Orthorhombic ZnPb3Se2Te2 from first principles

ZnPb3Se2Te2 was modelled from MgCd3Se2Te2 (Cmmm; itself made from CdTe by substitution) by replacing Cd by Pb, then replacing Mg by Zn.

The geometry is from r2SCAN (VASP, 450 eV cutoff) under symmetry constraints. Values from PBEsol (VASP) and the machine-learned potential MACE-MPA-0 follow a separate relaxation.

Computing times, on virtual CPUs of a shared Intel Xeon server
Method | k-points | One run
r2SCAN (VASP) | 4×4×6 | not given
r2SCAN (GPAW) | 4×4×6 | 7.7 min on 8 CPUs
PBEsol (VASP) | 4×4×6 | not given
v2-sregTM (VASP) | 4×4×6 | not given
M06-HF (VASP) | 2×2×3 | not given
HSE06 (VASP) | 2×2×3 | not given
MACE-MPA-0 | n/a | under 1 s on 1 CPU
One run is the wall time to compute the 8-atom cell from scratch, at fixed geometry with those k-points, plus any analysis of its bands, orbitals and charges, which differs between methods.

A machine-learned potential finds that this structure, once disturbed, distorts and gains at least 45 meV per atom.

The crystal is orthorhombic (Cmmm). Its primitive cell in POSCAR format:
ZnPb3Se2Te2
1.0
4.3639 -6.4108 0
4.3639 6.4108 0
0 0 4.2389
Zn Se Pb Te
1 2 3 2
Direct
0 0 0.5
0.2579 0.7421 0.5
0.7421 0.2579 0.5
0 0.5 0
0.5 0 0
0.5 0.5 0.5
0.2137 0.2137 0
0.7863 0.7863 0

Zn has 4 Te at 2.82 Å.

Property | Method and value
Formation energy (eV/atom) | r2SCAN gives −0.484, PBEsol gives −0.358, MACE-MPA-0 gives −0.417
Volume per atom (Å³) | r2SCAN gives 29.65, PBEsol gives 28.46, MACE-MPA-0 gives 30.39
Bulk modulus (GPa) | MACE-MPA-0 gives 40

It has no band gap in r2SCAN. M06-HF typically makes a semiconductor's gap 4.5 eV too wide. The hybrid M06-HF in the program VASP disagrees on the band gap, giving 4.88 eV. The tight-binding model GFN1-xTB disagrees on the bulk modulus, giving 77 GPa.

At 0 K, MACE-MPA-0 finds it unstable, with imaginary vibration at the zone centre (down to 68i cm⁻¹).